Relaxed structures: HfTiPtSe6

In HfTiPtSe6, every Hf atom was replaced by Zr or Nb. Each began in the structure of HfTiPtSe6, and the atoms and the lattice relaxed within its symmetry.

HfTiPtSe6 (P3m1), relaxed in r2SCAN+D3(BJ) (our DFT code):
{"group": "P3m1", "cell": {"a": 3.675, "c": 17.637}, "sites": [["Hf", "1a", 0, 0, 0.3367], ["Pt", "1a", 0, 0, 0.6714], ["Se", "1b", "1/3", "2/3", 0.0749], ["Se", "1b", "1/3", "2/3", 0.4269], ["Se", "1b", "1/3", "2/3", 0.7463], ["Se", "1c", "2/3", "1/3", 0.2466], ["Se", "1c", "2/3", "1/3", 0.5962], ["Se", "1c", "2/3", "1/3", 0.909], ["Ti", "1a", 0, 0, 0.992]]}

HfTiPtSe6 (P3m1), relaxed in rVV10 (our DFT code):
{"group": "P3m1", "cell": {"a": 3.737, "c": 17.573}, "sites": [["Hf", "1a", 0, 0, 0.3367], ["Pt", "1a", 0, 0, 0.6716], ["Se", "1b", "1/3", "2/3", 0.0761], ["Se", "1b", "1/3", "2/3", 0.4288], ["Se", "1b", "1/3", "2/3", 0.7488], ["Se", "1c", "2/3", "1/3", 0.2451], ["Se", "1c", "2/3", "1/3", 0.5941], ["Se", "1c", "2/3", "1/3", 0.907], ["Ti", "1a", 0, 0, 0.9919]]}

HfTiPtSe6 (P3m1), relaxed in BEEF-vdW (VASP):
{"group": "P3m1", "cell": {"a": 3.715, "c": 19.255}, "sites": [["Hf", "1a", 0, 0, 0.3352], ["Pt", "1a", 0, 0, 0.672], ["Se", "1b", "1/3", "2/3", 0.07], ["Se", "1b", "1/3", "2/3", 0.4186], ["Se", "1b", "1/3", "2/3", 0.7423], ["Se", "1c", "2/3", "1/3", 0.2519], ["Se", "1c", "2/3", "1/3", 0.6016], ["Se", "1c", "2/3", "1/3", 0.9157], ["Ti", "1a", 0, 0, 0.9927]]}

HfTiPtSe6 (P3m1), relaxed in HSE06+D3(BJ) (our DFT code):
{"group": "P3m1", "cell": {"a": 3.629, "c": 16.877}, "sites": [["Hf", "1a", 0, 0, 0.3378], ["Pt", "1a", 0, 0, 0.671], ["Se", "1b", "1/3", "2/3", 0.0777], ["Se", "1b", "1/3", "2/3", 0.4329], ["Se", "1b", "1/3", "2/3", 0.7489], ["Se", "1c", "2/3", "1/3", 0.2429], ["Se", "1c", "2/3", "1/3", 0.593], ["Se", "1c", "2/3", "1/3", 0.9046], ["Ti", "1a", 0, 0, 0.9912]]}

ZrTiPtSe6 (P3m1), relaxed in rVV10 (our DFT code):
{"group": "P3m1", "cell": {"a": 3.746, "c": 17.503}, "sites": [["Pt", "1a", 0, 0, 0.6711], ["Se", "1b", "1/3", "2/3", 0.0761], ["Se", "1b", "1/3", "2/3", 0.4309], ["Se", "1b", "1/3", "2/3", 0.7484], ["Se", "1c", "2/3", "1/3", 0.244], ["Se", "1c", "2/3", "1/3", 0.5936], ["Se", "1c", "2/3", "1/3", 0.9068], ["Ti", "1a", 0, 0, 0.9919], ["Zr", "1a", 0, 0, 0.3372]]}

ZrTiPtSe6 (P3m1), relaxed in BEEF-vdW (VASP):
{"group": "P3m1", "cell": {"a": 3.727, "c": 19.124}, "sites": [["Pt", "1a", 0, 0, 0.6711], ["Se", "1b", "1/3", "2/3", 0.0698], ["Se", "1b", "1/3", "2/3", 0.4216], ["Se", "1b", "1/3", "2/3", 0.7416], ["Se", "1c", "2/3", "1/3", 0.2515], ["Se", "1c", "2/3", "1/3", 0.6006], ["Se", "1c", "2/3", "1/3", 0.915], ["Ti", "1a", 0, 0, 0.9923], ["Zr", "1a", 0, 0, 0.3365]]}

ZrTiPtSe6 (P3m1), relaxed in HSE06+D3(BJ) (our DFT code):
{"group": "P3m1", "cell": {"a": 3.634, "c": 16.78}, "sites": [["Pt", "1a", 0, 0, 0.6704], ["Se", "1b", "1/3", "2/3", 0.0782], ["Se", "1b", "1/3", "2/3", 0.4348], ["Se", "1b", "1/3", "2/3", 0.7485], ["Se", "1c", "2/3", "1/3", 0.2419], ["Se", "1c", "2/3", "1/3", 0.5921], ["Se", "1c", "2/3", "1/3", 0.9044], ["Ti", "1a", 0, 0, 0.9915], ["Zr", "1a", 0, 0, 0.3382]]}

NbTiPtSe6 (P3m1), relaxed in rVV10 (our DFT code):
{"group": "P3m1", "cell": {"a": 3.646, "c": 17.806}, "sites": [["Nb", "1a", 0, 0, 0.3365], ["Pt", "1a", 0, 0, 0.6687], ["Se", "1b", "1/3", "2/3", 0.0805], ["Se", "1b", "1/3", "2/3", 0.428], ["Se", "1b", "1/3", "2/3", 0.7479], ["Se", "1c", "2/3", "1/3", 0.245], ["Se", "1c", "2/3", "1/3", 0.5893], ["Se", "1c", "2/3", "1/3", 0.9092], ["Ti", "1a", 0, 0, 0.9949]]}

NbTiPtSe6 (P3m1), relaxed in BEEF-vdW (VASP):
{"group": "P3m1", "cell": {"a": 3.62, "c": 19.249}, "sites": [["Nb", "1a", 0, 0, 0.3337], ["Pt", "1a", 0, 0, 0.6684], ["Se", "1b", "1/3", "2/3", 0.0771], ["Se", "1b", "1/3", "2/3", 0.418], ["Se", "1b", "1/3", "2/3", 0.7416], ["Se", "1c", "2/3", "1/3", 0.2494], ["Se", "1c", "2/3", "1/3", 0.5952], ["Se", "1c", "2/3", "1/3", 0.9186], ["Ti", "1a", 0, 0, 0.9978]]}

NbTiPtSe6 (P3m1), relaxed in HSE06+D3(BJ) (our DFT code):
{"group": "P3m1", "cell": {"a": 3.529, "c": 16.968}, "sites": [["Nb", "1a", 0, 0, 0.3376], ["Pt", "1a", 0, 0, 0.6675], ["Se", "1b", "1/3", "2/3", 0.0834], ["Se", "1b", "1/3", "2/3", 0.4321], ["Se", "1b", "1/3", "2/3", 0.7487], ["Se", "1c", "2/3", "1/3", 0.2429], ["Se", "1c", "2/3", "1/3", 0.5865], ["Se", "1c", "2/3", "1/3", 0.9065], ["Ti", "1a", 0, 0, 0.9949]]}
